Relaxed structures: ZrCo4P2

One point defect at a time was put into ZrCo4P2: P vacancy; Zr vacancy. The perfect cell has 28 atoms. Its lattice was held, and the atoms relaxed.

A neutral P vacancy in ZrCo4P2 (P42/mnm), 28-atom cell, spin-polarized, relaxed in PBEsol:
{"group": "Imm2", "cell": {"a": 6.984, "b": 9.638, "c": 9.638}, "sites": [["Co", "4d", 0, 0.2071, 0.3684], ["Co", "4d", 0, 0.2112, 0.6284], ["Co", "4d", 0, 0.2884, 0.1296], ["Co", "4d", 0, 0.2916, 0.8708], ["Co", "8e", 0.2438, 0.1266, 0.2101], ["Co", "8e", 0.2495, 0.1282, 0.7911], ["P", "2a", 0, 0, 0.7263], ["P", "2b", 0, 0.5, 0.2209], ["P", "2b", 0, 0.5, 0.7772], ["P", "8e", 0.2496, 0.2769, 0.4995], ["Zr", "2a", 0, 0, 0.0151], ["Zr", "2b", 0, 0.5, 0.4973], ["Zr", "4c", 0.243, 0, 0.4945]]}

A neutral Zr vacancy in ZrCo4P2 (P42/mnm), 28-atom cell, spin-polarized, relaxed in PBEsol:
{"group": "Immm", "cell": {"a": 6.984, "b": 9.638, "c": 9.638}, "sites": [["Co", "8l", 0, 0.1279, 0.2923], ["Co", "8l", 0, 0.3722, 0.2039], ["Co", "16o", 0.2475, 0.2911, 0.3711], ["P", "4g", 0, 0.2572, 0], ["P", "4h", 0, 0.2234, 0.5], ["P", "8m", 0.2472, 0, 0.2205], ["Zr", "2b", 0, 0.5, 0.5], ["Zr", "4f", 0.2439, 0.5, 0]]}
